ZnY2O4 (Cmcm)

ZnY2O4 was built from CaY2O4 (Cmcm) by replacing Ca by Zn.

r2SCAN: meta-GGA DFT (our DFT code), gave the structure
HSE06: hybrid DFT (our DFT code), at the r2SCAN geometry
PBEsol: plane-wave DFT (our DFT code), relaxed for itself
PBEsol+U: plane-wave DFT (VASP; U = 7.5 eV on Zn d), at the r2SCAN geometry

Computing times, on virtual CPUs of a shared AMD EPYC server
Method | k-points | One run
r2SCAN (our DFT code) | 8×8×2 | 69 s on 1 CPU
PBEsol (our DFT code) | 8×8×2 | 39 s on 1 CPU
PBEsol+U (VASP) | 8×8×2 | not given
HSE06 (our DFT code) | 4×4×1 | 34 s on 1 CPU
RS-DDH (VASP) | 4×4×1 | not given
One run is the wall time to compute the 14-atom cell from scratch, at fixed geometry with those k-points, plus any analysis of its bands, orbitals and charges, which differs between methods. One run of RS-DDH (VASP) leaves out the run for its permittivity.

A machine-learned potential finds that this structure, once disturbed, distorts and gains at least 75 meV per atom.

data_ZnY2O4
_symmetry_space_group_name_H-M 'Cmcm'
_symmetry_Int_Tables_number 63
_cell_length_a 3.226
_cell_length_b 10.661
_cell_length_c 10.78
_cell_angle_alpha 90
_cell_angle_beta 90
_cell_angle_gamma 90
loop_
_atom_site_label
_atom_site_fract_x
_atom_site_fract_y
_atom_site_fract_z
O1 0 0 0
O2 0 0.5092 0.25
O3 0 0.2689 0.1159
Zn1 0 0.1057 0.75
Y1 0 0.6316 0.0768

Y has 6 O at 2.22 to 2.33 Å.

Property | r2SCAN | HSE06 | PBEsol | PBEsol+U
Band gap (eV) | 3.44 | 4.41 | 2.87 | 2.82
Formation energy (eV/atom) | −2.957 | n/a | −2.758 | n/a
Volume per atom (Å³) | 13.24 | n/a | 13.04 | n/a
Harmonic-mean electron mass (m_e) | 0.408 | n/a | 0.377 | 0.368
Harmonic-mean hole mass (m_e) | 1.24 | n/a | 0.96 | 1.20
Mean electronic permittivity | 4.32 | n/a | 4.81 | n/a

In r2SCAN the valence edge is mainly O p.

At 0 K, r2SCAN finds it unstable, with imaginary vibration at the zone centre (down to 100i cm⁻¹).